Relaxed structures: SrCa3O4

In SrCa3O4, every Sr atom was replaced by Ba or Pb. Each began in the structure of SrCa3O4, and the atoms and the lattice relaxed within its symmetry.

SrCa3O4 (C2/m), relaxed in PBEsol (VASP):
{"group": "C2/m", "cell": {"a": 11.419, "b": 3.439, "c": 5.977, "beta": 100.06}, "sites": [["Ca", "2c", 0, 0, 0.5], ["Ca", "4i", 0.2489, 0.5, 0.7459], ["O", "4i", 0.1259, 0.5, 0.3847], ["O", "4i", 0.1313, 0, 0.8667], ["Sr", "2b", 0, 0.5, 0]]}

BaCa3O4 (C2/m), held on the lattice of SrCa3O4, relaxed in PBEsol (VASP):
{"group": "C2/m", "cell": {"a": 11.419, "b": 3.439, "c": 5.977, "beta": 100.06}, "sites": [["Ba", "2b", 0, 0.5, 0], ["Ca", "2c", 0, 0, 0.5], ["Ca", "4i", 0.2498, 0.5, 0.7417], ["O", "4i", 0.1264, 0.5, 0.3975], ["O", "4i", 0.1403, 0, 0.8552]]}
